Computed properties of V12Ga2SiGe (Fm-3)

This crystal was built from V6MoSi (Pm-3) by replacing 50% of the Si by Ge in an ordered pattern, then replacing Mo by Ga.

Structure relaxed by r2SCAN in the program VASP. Relaxed separately: the machine-learned potential PET-OMat-S and vdW-DF2 (VASP).

Computing times, on virtual CPUs of a shared Intel Xeon server
Method | k-points | One run
r2SCAN (VASP) | 6×6×6 | 3.8 min on 6 CPUs
vdW-DF2 (VASP) | 6×6×6 | 2.3 min on 8 CPUs
PET-OMat-S | n/a | under 1 s on 1 CPU
One run is the wall time to compute the 16-atom cell from scratch, at fixed geometry with those k-points, plus any analysis of its bands, orbitals and charges, which differs between methods.

vdW-DF2 is the second nonlocal van der Waals functional, made for molecules. The density of states is a broadened average over interpolated bands, and can be 20% or more from the value at the Fermi level itself.

data_V12Ga2SiGe
_symmetry_space_group_name_H-M 'Fm-3'
_symmetry_Int_Tables_number 202
_cell_length_a 9.475
_cell_length_b 9.475
_cell_length_c 9.475
_cell_angle_alpha 90
_cell_angle_beta 90
_cell_angle_gamma 90
loop_
_atom_site_label
_atom_site_fract_x
_atom_site_fract_y
_atom_site_fract_z
Ge1 0 0 0
Si1 0 0 0.5
V1 0 0.1225 0.2559
Ga1 0.25 0.25 0.25

At 0 K, PET-OMat-S finds no imaginary vibration at the zone centre.

Property | r2SCAN | PET-OMat-S | vdW-DF2
Formation energy (eV/atom) | −0.333 | −0.284 | −0.139
Volume per atom (Å³) | 13.29 | 13.50 | 14.17
Bulk modulus (GPa) | n/a | 155 | n/a
Density of states within 0.4 eV of E_F (states/eV per atom) | 1.26 | n/a | 1.41

It has no band gap in r2SCAN, and the states at the Fermi level are mainly V d.